Relaxed structures: Mg4La2AuAg

In Mg4La2AuAg, one Mg atom in 16 (next to 2 Ag, 1 Au, 5 La and 4 Mg) was replaced by Al or Sn. All runs used one cell of 32 atoms, in which the atoms and the lattice relaxed.

Al substituting for Mg (next to 2 Ag, 1 Au, 5 La and 4 Mg) in Mg4La2AuAg (Amm2), 1 in 16, relaxed in r2SCAN:
32
Lattice="0 -9.2876 0 8.0747 -4.6438 0.0184 0.0239 0 10.5421" pbc="T T T"
La 8.071 -9.288 0.031
La 4.048 -9.288 1.297
La 4.047 -4.644 1.269
Mg 6.488 -11.612 2.223
Mg 1.588 -6.967 2.206
Mg 6.488 -6.964 2.223
Mg 1.588 -2.321 2.206
Ag 8.076 -4.644 3.028
Ag 8.079 -9.288 3.057
Au 4.029 -6.971 3.521
Au 4.029 -2.317 3.521
Mg 5.603 -9.288 4.347
Mg 2.493 -4.644 4.322
Mg 5.587 -4.644 4.336
Mg 2.489 -9.288 4.364
La 0.035 -6.992 5.283
La 0.035 -2.295 5.283
La 4.01 -6.974 6.554
La 4.01 -2.313 6.554
Al 1.613 -9.288 7.441
Mg 6.501 -9.288 7.502
Mg 1.598 -4.644 7.495
Mg 6.522 -4.644 7.473
Ag 0.071 -6.996 8.28
Ag 0.071 -2.291 8.28
Au 3.979 -9.288 8.75
Au 4.068 -4.644 8.778
Mg 5.62 -11.597 9.588
Mg 2.515 -6.968 9.599
Mg 5.62 -6.978 9.588
Mg 2.515 -2.32 9.599
La 0.036 -9.288 10.508

Al substituting for Mg (next to 2 Ag, 1 Au, 5 La and 4 Mg) in Mg4La2AuAg (Amm2), 1 in 16, relaxed in PBEsol:
32
Lattice="0 -9.1683 0 7.9951 -4.5842 0.0191 0.0249 0 10.4403" pbc="T T T"
La 4.009 -9.168 1.303
La 4.01 -4.584 1.279
Mg 6.43 -11.462 2.177
Mg 1.569 -6.877 2.163
Mg 6.43 -6.875 2.177
Mg 1.569 -2.291 2.163
Ag 7.998 -9.168 3.015
Ag 7.997 -4.584 2.985
Au 3.991 -6.881 3.499
Au 3.991 -2.287 3.499
Mg 2.457 -9.168 4.346
Mg 5.55 -9.168 4.33
Mg 2.462 -4.584 4.305
Mg 5.536 -4.584 4.32
La 0.032 -6.904 5.21
La 0.032 -2.265 5.21
La 3.963 -6.888 6.514
La 3.963 -2.281 6.514
Al 1.588 -9.168 7.35
Mg 6.443 -9.168 7.41
Mg 1.578 -4.584 7.396
Mg 6.46 -4.584 7.379
Ag 0.078 -6.909 8.185
Ag 0.078 -2.26 8.185
Au 3.938 -9.168 8.681
Au 4.031 -4.584 8.708
Mg 5.575 -11.447 9.515
Mg 2.49 -6.872 9.536
Mg 5.575 -6.89 9.515
Mg 2.49 -2.296 9.536
La 0.043 -9.168 10.383
La 8.017 -9.168 10.449

Sn substituting for Mg (next to 2 Ag, 1 Au, 5 La and 4 Mg) in Mg4La2AuAg (Amm2), 1 in 16, relaxed in r2SCAN:
32
Lattice="0 -9.3179 0 8.0742 -4.6589 0.0279 0.0363 0 10.5913" pbc="T T T"
La 0.001 -4.659 0.016
La 4.075 -9.318 1.337
La 4.058 -4.659 1.309
Mg 6.493 -11.656 2.24
Mg 1.599 -6.989 2.223
Mg 6.493 -6.98 2.24
Mg 1.599 -2.329 2.223
Ag 8.075 -4.659 3.04
Ag 8.082 -9.318 3.072
Au 4.037 -6.991 3.555
Au 4.037 -2.326 3.555
Mg 2.499 -9.318 4.328
Mg 5.601 -9.318 4.378
Mg 2.497 -4.659 4.355
Mg 5.592 -4.659 4.367
La 0.019 -6.993 5.283
La 0.019 -2.325 5.283
La 4.035 -6.983 6.591
La 4.035 -2.334 6.591
Sn 1.611 -9.318 7.313
Mg 6.505 -9.318 7.525
Mg 1.612 -4.659 7.534
Mg 6.495 -4.659 7.504
Ag 0.04 -6.96 8.34
Ag 0.04 -2.358 8.34
Au 4.065 -4.659 8.838
Au 4.067 -9.318 8.866
Mg 5.62 -11.651 9.655
Mg 2.531 -6.971 9.675
Mg 5.62 -6.985 9.655
Mg 2.531 -2.347 9.675
La 0.067 -9.318 10.544

Sn substituting for Mg (next to 2 Ag, 1 Au, 5 La and 4 Mg) in Mg4La2AuAg (Amm2), 1 in 16, relaxed in PBEsol:
32
Lattice="0 -9.1946 0 7.9979 -4.5973 0.022 0.0286 0 10.4875" pbc="T T T"
La 4.032 -9.195 1.337
La 4.012 -4.597 1.31
Mg 6.436 -11.501 2.188
Mg 1.576 -6.896 2.178
Mg 6.436 -6.888 2.188
Mg 1.576 -2.298 2.178
Ag 8.003 -9.195 3.025
Ag 7.998 -4.597 2.994
Au 4 -6.898 3.526
Au 4 -2.297 3.526
Mg 2.469 -9.195 4.304
Mg 2.465 -4.597 4.333
Mg 5.541 -4.597 4.342
Mg 5.549 -9.195 4.355
La 0.014 -6.904 5.213
La 0.014 -2.291 5.213
La 3.991 -6.893 6.544
La 3.991 -2.302 6.544
Sn 1.585 -9.195 7.238
Mg 6.445 -9.195 7.431
Mg 1.587 -4.597 7.434
Mg 6.434 -4.597 7.408
Ag 0.037 -6.875 8.244
Ag 0.037 -2.32 8.244
Au 4.017 -9.195 8.783
Au 4.025 -4.597 8.761
Mg 5.568 -11.494 9.58
Mg 2.495 -6.881 9.597
Mg 5.568 -6.895 9.58
Mg 2.495 -2.314 9.597
La 0.056 -9.195 10.424
La 0.03 -4.597 10.484
